Computed properties of K6BiAs (P4/mmm)

K6BiAs was derived from Cs3Bi (Fm-3m) by replacing 50% of the Bi by As in an ordered pattern, then replacing Cs by K.

GPAW relaxed the cell in PBE, with GPAW's PBE PAW data sets, plane waves to 500 eV, Gaussian smearing of 0.02 eV. That geometry also served for the hybrid PBE0 (VASP). A copy was also relaxed with the machine-learned potential MACE-MPA-0+D3(BJ) and r2SCAN (our DFT code).

Computing times, on virtual CPUs of a shared Intel Xeon (Granite Rapids) server
Method | k-points | One run
PBE (GPAW) | 4×4×3 | 2.3 min on 2 CPUs
r2SCAN (our DFT code) | 4×4×3 | not given
PBE0 (VASP) | 3×3×2 | not given
MACE-MPA-0+D3(BJ) | n/a | under 1 s on 1 CPU
One run is the wall time to compute the 8-atom cell from scratch, at fixed geometry with those k-points, plus any analysis of its bands, orbitals and charges, which differs between methods.

A machine-learned potential finds that this structure, once disturbed, distorts and gains at least 5 meV per atom. Spin-orbit coupling is left out of the properties listed below, though the crystal holds Bi.

The crystal is tetragonal (P4/mmm). Its primitive cell in POSCAR format:
K6BiAs
1.0
4.2048 -4.2048 0
4.2048 4.2048 0
0 0 8.4914
K As Bi
6 1 1
Direct
0 0.5 0.2388
0.5 0 0.7612
0 0.5 0.7612
0.5 0 0.2388
0 0 0.5
0.5 0.5 0
0 0 0
0.5 0.5 0.5

Property | Method and value
Band gap (eV) | PBE gives 0.32, PBE0 gives 1.40, r2SCAN gives 0.89
Formation energy (eV/atom) | PBE gives −0.315, MACE-MPA-0+D3(BJ) gives −0.363, r2SCAN gives −0.454
Volume per atom (Å³) | PBE gives 37.53, MACE-MPA-0+D3(BJ) gives 34.13, r2SCAN gives 36.27
Bulk modulus (GPa) | PBE gives 13, MACE-MPA-0+D3(BJ) gives 15, r2SCAN gives 15
Harmonic-mean electron mass (m_e) | r2SCAN gives 0.131
Shear modulus (GPa) | PBE gives 7, MACE-MPA-0+D3(BJ) gives 8, r2SCAN gives 8

In PBE the gap is direct; the valence edge is mainly Bi p.

At 0 K, PBE finds a vibration that is very soft or unstable.